Relaxed structures: Ga5PAs4

Films of Ga5PAs4 with (100) faces were cut to different thicknesses. Each has the bulk's composition, and bare surfaces. Indices refer to the conventional cell of the ordered crystal (I-4m2). On the cubic axes of the simpler crystal in which P and As aren't told apart, (100) is of the type {110}. The in-plane lattice was held at the bulk's, and all atoms relaxed.

Ga5PAs4 (I-4m2), relaxed in HSE06:
{"group": "I-4m2", "cell": {"a": 3.99, "c": 28.156}, "sites": [["As", "4f", 0, 0.5, 0.0507], ["As", "4f", 0, 0.5, 0.6521], ["Ga", "2a", 0, 0, 0], ["Ga", "4e", 0, 0, 0.2028], ["Ga", "4e", 0, 0, 0.3986], ["P", "2c", 0, 0.5, 0.25]]}

The (100) surface of Ga5PAs4 (I-4m2), 4.0 Å film, relaxed in HSE06:
20
Lattice="3.9895 0 0 0 28.1563 0 0 0 14.9872" pbc="T T F"
As 0 18.257 5.624
As 0 24.426 5.771
As 0 12.75 6.293
Ga 1.995 19.38 6.43
As 0 1.739 6.465
Ga 0 22.326 6.917
Ga 1.995 25.244 6.896
Ga 1.995 13.851 7.15
P 0 7.242 7.357
Ga 0 16.686 7.434
Ga 1.995 2.608 7.553
P 1.995 21.32 7.63
Ga 0 27.929 7.837
Ga 1.995 8.248 8.07
Ga 0 11.166 8.091
As 1.995 15.817 8.522
Ga 0 5.301 8.558
As 1.995 26.828 8.695
As 1.995 10.348 9.216
As 1.995 4.179 9.363

The (100) surface of Ga5PAs4 (I-4m2), 4.0 Å film, relaxed in PBEsol:
20
Lattice="3.9743 0 0 0 28.0096 0 0 0 14.9872" pbc="T T F"
As 0 18.233 6.002
As 0 12.834 6.129
As 0 24.228 6.125
As 0 1.595 6.256
P 0 7.204 6.852
Ga 1.987 19.303 6.88
Ga 1.987 13.815 7.133
Ga 1.987 25.107 7.205
Ga 1.987 2.54 7.289
Ga 0 22.19 7.373
Ga 1.987 8.185 7.615
Ga 0 16.545 7.698
Ga 0 11.102 7.782
Ga 0 27.82 7.855
Ga 0 5.299 8.108
P 1.987 21.209 8.136
As 1.987 15.6 8.731
As 1.987 10.223 8.863
As 1.987 26.839 8.859
As 1.987 4.228 8.985

The (100) surface of Ga5PAs4 (I-4m2), 4.0 Å film, relaxed in r2SCAN:
20
Lattice="3.9789 0 0 0 28.0756 0 0 0 14.9872" pbc="T T F"
As 0 18.217 5.901
As 0 24.337 6.027
As 0 12.828 6.169
As 0 1.622 6.308
Ga 1.989 19.323 6.713
P 0 7.221 7.079
Ga 1.989 13.848 7.118
Ga 1.989 25.189 7.115
Ga 0 22.257 7.192
Ga 1.989 2.555 7.337
Ga 0 16.593 7.65
Ga 1.989 8.219 7.795
Ga 0 11.151 7.872
P 1.989 21.259 7.908
Ga 0 27.886 7.869
Ga 0 5.285 8.274
As 1.989 15.66 8.679
As 1.989 26.866 8.819
As 1.989 10.299 8.96
As 1.989 4.179 9.087

The (100) surface of Ga5PAs4 (I-4m2), 4.0 Å film, relaxed in r2SCAN+D3(BJ):
20
Lattice="3.9601 0 0 0 27.9415 0 0 0 14.9872" pbc="T T F"
As 0 18.093 5.62
As 0 24.26 5.771
As 0 12.657 6.278
As 0 1.719 6.45
Ga 1.98 19.219 6.42
Ga 0 22.162 6.903
Ga 1.98 25.066 6.903
Ga 1.98 13.751 7.143
P 0 7.184 7.373
Ga 0 16.553 7.444
Ga 1.98 2.583 7.543
P 1.98 21.154 7.614
Ga 0 27.722 7.844
Ga 1.98 8.191 8.084
Ga 0 11.095 8.084
As 1.98 15.69 8.538
Ga 0 5.248 8.567
As 1.98 26.627 8.709
As 1.98 10.289 9.216
As 1.98 4.123 9.367

The (100) surface of Ga5PAs4 (I-4m2), 6.0 Å film, relaxed in HSE06:
30
Lattice="3.9895 0 0 0 28.1563 0 0 0 16.9744" pbc="T T F"
As 0 1.371 6.247
As 0 12.658 6.248
As 0 23.836 6.249
As 0 18.361 6.25
P 0 7.039 6.359
Ga 1.995 2.613 6.844
Ga 1.995 13.899 6.849
Ga 1.995 8.19 6.862
Ga 1.995 19.587 6.878
Ga 1.995 25.075 6.851
Ga 0 0.229 8.487
As 1.995 4.437 8.487
Ga 0 5.907 8.487
As 1.995 10.038 8.487
Ga 0 11.514 8.487
As 1.995 15.729 8.487
Ga 0 17.208 8.487
P 1.995 21.317 8.487
Ga 0 22.685 8.487
As 1.995 26.907 8.487
Ga 1.995 2.613 10.13
Ga 1.995 8.19 10.113
Ga 1.995 13.899 10.125
Ga 1.995 19.587 10.097
Ga 1.995 25.075 10.124
P 0 7.039 10.615
As 0 1.371 10.728
As 0 12.658 10.727
As 0 18.361 10.724
As 0 23.836 10.725

The (100) surface of Ga5PAs4 (I-4m2), 6.0 Å film, relaxed in PBEsol:
30
Lattice="3.9743 0 0 0 28.0096 0 0 0 16.9744" pbc="T T F"
As 0 1.348 6.244
As 0 12.586 6.247
As 0 18.261 6.247
As 0 23.701 6.246
P 0 6.99 6.355
Ga 1.987 2.587 6.86
Ga 1.987 8.139 6.88
Ga 1.987 13.824 6.868
Ga 1.987 19.485 6.894
Ga 1.987 24.937 6.867
Ga 0 0.245 8.487
As 1.987 4.419 8.487
Ga 0 5.892 8.487
As 1.987 9.997 8.487
Ga 0 11.476 8.487
As 1.987 15.664 8.487
Ga 0 17.146 8.487
P 1.987 21.22 8.487
Ga 0 22.585 8.487
As 1.987 26.776 8.487
Ga 1.987 2.587 10.114
Ga 1.987 8.139 10.095
Ga 1.987 13.824 10.107
Ga 1.987 19.485 10.081
Ga 1.987 24.937 10.108
P 0 6.99 10.619
As 0 1.348 10.731
As 0 12.586 10.728
As 0 18.261 10.727
As 0 23.701 10.728

The (100) surface of Ga5PAs4 (I-4m2), 6.0 Å film, relaxed in r2SCAN:
30
Lattice="3.9789 0 0 0 28.0756 0 0 0 16.9744" pbc="T T F"
As 0 1.365 6.251
As 0 12.625 6.253
As 0 18.311 6.255
As 0 23.769 6.253
P 0 7.018 6.362
Ga 1.989 2.602 6.846
Ga 1.989 8.166 6.864
Ga 1.989 13.861 6.852
Ga 1.989 19.532 6.879
Ga 1.989 25.002 6.852
Ga 0 0.226 8.487
As 1.989 4.421 8.487
Ga 0 5.889 8.487
As 1.989 10.01 8.487
Ga 0 11.483 8.487
As 1.989 15.686 8.487
Ga 0 17.161 8.487
P 1.989 21.256 8.487
Ga 0 22.62 8.487
As 1.989 26.828 8.487
Ga 1.989 2.602 10.128
Ga 1.989 8.166 10.11
Ga 1.989 13.861 10.123
Ga 1.989 19.532 10.095
Ga 1.989 25.002 10.122
P 0 7.018 10.612
As 0 1.365 10.723
As 0 12.625 10.721
As 0 18.311 10.72
As 0 23.769 10.721

The (100) surface of Ga5PAs4 (I-4m2), 6.0 Å film, relaxed in r2SCAN+D3(BJ):
30
Lattice="3.9601 0 0 0 27.9415 0 0 0 16.9744" pbc="T T F"
As 0 1.355 6.248
As 0 12.558 6.25
As 0 18.217 6.251
As 0 23.649 6.251
P 0 6.979 6.358
Ga 1.98 2.594 6.844
Ga 1.98 13.796 6.85
Ga 1.98 8.129 6.861
Ga 1.98 19.441 6.877
Ga 1.98 24.885 6.851
Ga 0 0.232 8.487
As 1.98 4.401 8.487
Ga 0 5.867 8.487
As 1.98 9.961 8.487
Ga 0 11.433 8.487
As 1.98 15.611 8.487
Ga 0 17.085 8.487
P 1.98 21.154 8.487
Ga 0 22.517 8.487
As 1.98 26.701 8.487
Ga 1.98 2.594 10.131
Ga 1.98 8.129 10.113
Ga 1.98 13.796 10.125
Ga 1.98 19.441 10.097
Ga 1.98 24.885 10.124
P 0 6.979 10.616
As 0 1.355 10.726
As 0 12.558 10.725
As 0 18.217 10.723
As 0 23.649 10.724

The (100) surface of Ga5PAs4 (I-4m2), 7.9 Å film, relaxed in HSE06:
40
Lattice="3.9895 0 0 0 28.1563 0 0 0 18.9616" pbc="T T F"
As 0 1.359 6.21
As 0 12.671 6.174
P 0 7.02 6.291
As 0 18.4 6.269
As 0 23.815 6.298
Ga 1.995 2.55 6.915
Ga 1.995 8.127 6.883
Ga 1.995 13.842 6.912
Ga 1.995 19.546 7.048
Ga 1.995 25.007 7.001
Ga 0 5.815 8.332
Ga 0 11.404 8.298
Ga 0 0.14 8.362
Ga 0 17.084 8.363
As 1.995 4.38 8.501
As 1.995 9.967 8.457
As 1.995 15.644 8.532
Ga 0 22.597 8.453
P 1.995 21.261 8.632
As 1.995 26.859 8.565
P 0 7.183 10.33
As 0 1.565 10.43
As 0 12.781 10.397
Ga 1.995 8.519 10.509
As 0 18.458 10.46
As 0 24.045 10.505
Ga 1.995 3.006 10.599
Ga 1.995 14.218 10.6
Ga 1.995 19.893 10.63
Ga 1.995 25.482 10.663
Ga 0 5.468 11.913
Ga 0 10.929 11.961
Ga 0 16.628 12.047
Ga 0 27.92 12.049
Ga 0 22.205 12.078
As 1.995 4.322 12.692
As 1.995 9.737 12.664
P 1.995 21.098 12.67
As 1.995 15.438 12.752
As 1.995 26.749 12.788

The (100) surface of Ga5PAs4 (I-4m2), 7.9 Å film, relaxed in PBEsol:
40
Lattice="3.9743 0 0 0 28.0096 0 0 0 18.9616" pbc="T T F"
As 0 1.354 6.207
As 0 12.59 6.185
P 0 6.976 6.302
As 0 18.294 6.267
As 0 23.681 6.293
Ga 1.987 2.535 6.935
Ga 1.987 8.078 6.915
Ga 1.987 13.755 6.94
Ga 1.987 24.867 7.015
Ga 1.987 19.434 7.064
Ga 0 5.795 8.347
Ga 0 11.355 8.318
Ga 0 0.153 8.359
Ga 0 17.002 8.365
As 1.987 4.364 8.513
As 1.987 9.922 8.474
As 1.987 15.566 8.54
Ga 0 22.484 8.45
P 1.987 21.156 8.629
As 1.987 26.729 8.559
P 0 7.151 10.333
As 0 1.561 10.421
As 0 12.724 10.403
As 0 18.369 10.449
Ga 1.987 8.479 10.511
As 0 23.927 10.487
Ga 1.987 2.997 10.596
Ga 1.987 14.158 10.602
Ga 1.987 19.8 10.615
Ga 1.987 25.36 10.644
Ga 0 5.429 11.898
Ga 0 10.862 11.947
Ga 0 16.54 12.027
Ga 0 22.083 12.046
Ga 0 27.76 12.021
As 1.987 4.289 12.695
As 1.987 9.676 12.669
P 1.987 20.981 12.66
As 1.987 15.359 12.755
As 1.987 26.594 12.776

The (100) surface of Ga5PAs4 (I-4m2), 7.9 Å film, relaxed in r2SCAN:
40
Lattice="3.9789 0 0 0 28.0756 0 0 0 18.9616" pbc="T T F"
As 0 1.358 6.219
As 0 12.631 6.189
P 0 6.999 6.303
As 0 18.344 6.278
As 0 23.745 6.304
Ga 1.989 2.545 6.916
Ga 1.989 8.105 6.889
Ga 1.989 13.8 6.916
Ga 1.989 19.49 7.046
Ga 1.989 24.935 6.997
Ga 0 5.799 8.341
Ga 0 11.373 8.312
Ga 0 0.142 8.367
Ga 0 17.035 8.37
As 1.989 4.367 8.499
As 1.989 9.939 8.459
As 1.989 15.598 8.529
Ga 0 22.532 8.456
P 1.989 21.199 8.626
As 1.989 26.783 8.556
P 0 7.161 10.336
As 0 1.561 10.432
As 0 12.745 10.405
Ga 1.989 8.494 10.506
As 0 18.405 10.462
As 0 23.977 10.503
Ga 1.989 2.997 10.592
Ga 1.989 14.18 10.595
Ga 1.989 19.837 10.621
Ga 1.989 25.411 10.65
Ga 0 5.452 11.916
Ga 0 10.898 11.964
Ga 0 16.583 12.046
Ga 0 27.838 12.045
Ga 0 22.142 12.072
As 1.989 4.306 12.683
As 1.989 9.708 12.657
As 1.989 15.395 12.743
P 1.989 21.037 12.659
As 1.989 26.669 12.772

The (100) surface of Ga5PAs4 (I-4m2), 7.9 Å film, relaxed in r2SCAN+D3(BJ):
40
Lattice="3.9601 0 0 0 27.9415 0 0 0 18.9616" pbc="T T F"
As 0 1.339 6.218
As 0 12.572 6.18
P 0 6.959 6.292
As 0 18.259 6.277
As 0 23.625 6.309
Ga 1.98 2.528 6.918
Ga 1.98 8.065 6.883
Ga 1.98 13.74 6.914
Ga 1.98 24.815 7.007
Ga 1.98 19.403 7.053
Ga 0 5.773 8.333
Ga 0 11.323 8.302
Ga 0 0.143 8.371
Ga 0 16.96 8.369
As 1.98 4.344 8.5
As 1.98 9.892 8.454
As 1.98 15.526 8.533
Ga 0 22.428 8.465
P 1.98 21.099 8.64
As 1.98 26.653 8.569
P 0 7.128 10.322
As 0 1.555 10.429
As 0 12.683 10.393
Ga 1.98 8.458 10.496
As 0 18.315 10.461
As 0 23.862 10.508
Ga 1.98 2.989 10.592
Ga 1.98 14.114 10.591
Ga 1.98 19.743 10.628
Ga 1.98 25.294 10.66
Ga 0 5.432 11.909
Ga 0 10.845 11.955
Ga 0 16.499 12.044
Ga 0 27.711 12.047
Ga 0 22.036 12.079
As 1.98 4.288 12.684
As 1.98 9.654 12.652
As 1.98 15.31 12.744
P 1.98 20.929 12.67
As 1.98 26.542 12.782
